Relaxed structures: InSb3STe5

Sheets with different numbers of (100) layers were taken from layered InSb3STe5, stacked as in the bulk. Indices refer to the conventional cell of the ordered crystal (Cm). Each sheet stands free in vacuum, and its atoms and in-plane lattice relaxed.

InSb3STe5 (Cm), relaxed in HSE06+D3 (VASP):
{"group": "Cm", "cell": {"a": 20.223, "b": 4.174, "c": 7.36, "beta": 96.15}, "sites": [["In", "2a", 0.4165, 0, 0.8167], ["S", "2a", 0.497, 0.5, 0.965], ["Sb", "2a", 0.0841, 0, 0.7199], ["Sb", "2a", 0.0966, 0.5, 0.1976], ["Sb", "2a", 0.4013, 0.5, 0.3024], ["Te", "2a", 0.1744, 0, 0.3875], ["Te", "2a", 0.1764, 0.5, 0.8936], ["Te", "2a", 0.3244, 0, 0.0955], ["Te", "2a", 0.3312, 0.5, 0.6156], ["Te", "2a", 0.4981, 0, 0.5063]]}

A sheet of InSb3STe5 (Cm), 1 layer, relaxed in r2SCAN+D3(BJ) (our DFT code):
10
Lattice="7.298 0 0 0 4.1845 0 0 0 20.265" pbc="T T F"
Te 1.177 2.092 6.518
Te 4.891 0 6.661
Sb 6.13 2.092 8.269
Sb 2.305 0 8.365
S 0.2 0 10.208
Te 3.594 2.092 10.155
In 1.128 2.092 11.844
Sb 4.859 0 12.14
Te 2.387 0 13.545
Te 6.17 2.092 13.714

A sheet of InSb3STe5 (Cm), 1 layer, relaxed in rVV10 (our DFT code):
10
Lattice="7.3922 0 0 0 4.2675 0 0 0 20.265" pbc="T T F"
Te 1.2 2.134 6.428
Te 4.978 0 6.602
Sb 2.368 0 8.276
Sb 6.235 2.134 8.277
S 0.154 0 10.194
Te 3.64 2.134 10.152
In 1.134 2.134 11.9
Sb 4.925 0 12.176
Te 2.4 0 13.618
Te 6.231 2.134 13.797

A sheet of InSb3STe5 (Cm), 1 layer, relaxed in HSE06+D3 (VASP):
10
Lattice="7.3061 0 0 0 4.1639 0 0 0 20.265" pbc="T T F"
Te 1.159 2.082 6.557
Te 4.88 0 6.665
Sb 6.118 2.082 8.249
Sb 2.275 0 8.4
S 0.216 0 10.192
Te 3.597 2.082 10.16
In 1.147 2.082 11.83
Sb 4.875 0 12.141
Te 2.41 0 13.532
Te 6.199 2.082 13.695

A sheet of InSb3STe5 (Cm), 2 layers, relaxed in r2SCAN+D3(BJ) (our DFT code):
20
Lattice="7.3272 0 0 0 4.1889 0 0 0 30.2983" pbc="T T F"
Te 1.179 2.094 6.472
Te 4.907 0 6.595
Sb 6.143 2.094 8.193
Sb 2.297 0 8.32
S 0.221 0 10.138
Te 3.615 2.094 10.1
In 1.142 2.094 11.771
Sb 4.888 0 12.073
Te 2.42 0 13.489
Te 6.218 2.094 13.639
Te 0.083 0 16.64
Te 3.774 2.094 16.72
Sb 5.012 0 18.31
Sb 1.175 2.094 18.513
Te 2.516 0 20.258
S 6.455 2.094 20.31
In 0.048 0 21.938
Sb 3.787 2.094 22.245
Te 1.318 2.094 23.645
Te 5.117 0 23.806

A sheet of InSb3STe5 (Cm), 2 layers, relaxed in rVV10 (our DFT code):
20
Lattice="7.4424 0 0 0 4.2844 0 0 0 30.2983" pbc="T T F"
Te 1.228 2.142 6.414
Te 5.024 0 6.572
Sb 6.284 2.142 8.223
Sb 2.38 0 8.262
S 0.201 0 10.143
Te 3.694 2.142 10.119
In 1.171 2.142 11.845
Sb 4.99 0 12.12
Te 2.473 0 13.587
Te 6.31 2.142 13.741
Te 0.085 0 16.547
Te 3.818 2.142 16.621
Sb 5.077 0 18.265
Sb 1.188 2.142 18.439
Te 2.547 0 20.24
S 6.502 2.142 20.263
In 0.02 0 21.956
Sb 3.829 2.142 22.269
Te 1.301 2.142 23.688
Te 5.172 0 23.861

A sheet of InSb3STe5 (Cm), 2 layers, relaxed in HSE06+D3 (VASP):
20
Lattice="7.3395 0 0 0 4.171 0 0 0 30.2983" pbc="T T F"
Te 1.163 2.085 6.542
Te 4.908 0 6.625
Sb 6.137 2.085 8.201
Sb 2.268 0 8.388
S 0.24 0 10.15
Te 3.617 2.085 10.136
In 1.163 2.085 11.792
Sb 4.907 0 12.101
Te 2.444 0 13.503
Te 6.249 2.085 13.65
Te 0.064 0 16.645
Te 3.773 2.085 16.698
Sb 5.005 0 18.266
Sb 1.142 2.085 18.515
Te 2.516 0 20.233
S 6.48 2.085 20.268
In 0.064 0 21.902
Sb 3.799 2.085 22.204
Te 1.34 2.085 23.602
Te 5.138 0 23.751

A sheet of InSb3STe5 (Cm), 3 layers, relaxed in r2SCAN+D3(BJ) (our DFT code):
30
Lattice="7.3363 0 0 0 4.1922 0 0 0 40.3316" pbc="T T F"
Te 1.195 2.096 6.439
Te 4.929 0 6.561
Sb 6.164 2.096 8.155
Sb 2.313 0 8.286
S 0.241 0 10.1
Te 3.634 2.096 10.062
In 1.16 2.096 11.73
Sb 4.908 0 12.033
Te 2.439 0 13.448
Te 6.241 2.096 13.596
Te 0.081 0 16.584
Te 3.775 2.096 16.659
Sb 5.01 0 18.244
Sb 1.166 2.096 18.455
Te 2.518 0 20.2
S 6.465 2.096 20.241
In 0.044 0 21.864
Sb 3.793 2.096 22.174
Te 1.327 2.096 23.585
Te 5.129 0 23.733
Te 6.313 2.096 26.719
Te 2.674 0 26.796
Sb 3.91 2.096 28.384
Sb 0.069 0 28.59
Te 1.413 2.096 30.331
S 5.361 0 30.383
In 6.28 2.096 32.01
Sb 2.686 0 32.315
Te 0.216 0 33.715
Te 4.018 2.096 33.874

A sheet of InSb3STe5 (Cm), 3 layers, relaxed in rVV10 (our DFT code):
30
Lattice="7.4623 0 0 0 4.2916 0 0 0 40.3316" pbc="T T F"
Te 1.239 2.146 6.408
Te 5.047 0 6.56
Sb 6.307 2.146 8.206
Sb 2.391 0 8.254
S 0.22 0 10.125
Te 3.713 2.146 10.104
In 1.186 2.146 11.826
Sb 5.012 0 12.1
Te 2.494 0 13.566
Te 6.34 2.146 13.716
Te 0.095 0 16.513
Te 3.838 2.146 16.582
Sb 5.097 0 18.217
Sb 1.185 2.146 18.405
Te 2.567 0 20.204
S 6.544 2.146 20.214
In 0.036 0 21.91
Sb 3.864 2.146 22.21
Te 1.351 2.146 23.664
Te 5.204 0 23.814
Te 6.427 2.146 26.608
Te 2.71 0 26.676
Sb 3.969 2.146 28.316
Sb 0.069 0 28.499
S 5.411 0 30.315
Te 1.437 2.146 30.291
In 6.371 2.146 32.008
Sb 2.724 0 32.315
Te 0.195 0 33.735
Te 4.072 2.146 33.902
